Crystal record: InGaAsBi (Cm)

InGaAsBi was built from InGaAsSb (Cm; itself made from InAs by substitution) by replacing Sb by Bi.

How was it computed?
We optimised the atoms and lattice with plane-wave PBEsol in VASP, keeping the symmetry. For comparison we relaxed it with the machine-learned potential MACE-MPA-0.

Computing times, on virtual CPUs of a shared server
Method | k-points | One run
PBEsol (VASP) | 9×9×5 | 3.7 min on 6 CPUs
r2SCAN (VASP) | 9×9×5 | 6.9 min on 16 CPUs
MACE-MPA-0 | n/a | under 1 s on 1 CPU
One run is the wall time to compute the 8-atom cell from scratch, at fixed geometry with those k-points, plus any analysis of its bands, orbitals and charges, which differs between methods.

The density of states is a broadened average over interpolated bands, and can be 20% or more from the value at the Fermi level itself. The orbitals' densities at the program's own Fermi level add up to more than the PBEsol density of states. Two such values in three are over 10% too low, and some by half.

Where are the atoms?
data_InGaAsBi
_symmetry_space_group_name_H-M 'Cm'
_symmetry_Int_Tables_number 8
_cell_length_a 14.524
_cell_length_b 4.366
_cell_length_c 7.632
_cell_angle_alpha 90
_cell_angle_beta 99.9
_cell_angle_gamma 90
loop_
_atom_site_label
_atom_site_fract_x
_atom_site_fract_y
_atom_site_fract_z
Ga1 0.4284 0 0.7917
Ga2 0.9479 0 0.3379
As1 0.4943 0 0.5076
As2 0.2553 0 0.7385
In1 0.1935 0 0.0388
In2 0.6794 0 0.5789
Bi1 0.9922 0 0.9949
Bi2 0.759 0 0.2618

What is known of its stability?
At 0 K, MACE-MPA-0 finds no imaginary vibration in a supercell of 64 atoms.

What does the calculation predict?
Property | Method and value
Formation energy (eV/atom) | PBEsol gives −0.048, MACE-MPA-0 gives −0.092
Volume per atom (Å³) | PBEsol gives 29.79, MACE-MPA-0 gives 31.34
Bulk modulus (GPa) | MACE-MPA-0 gives 41
Density of states at E_F (states/eV per atom) | PBEsol gives 0.06

It has no band gap in PBEsol.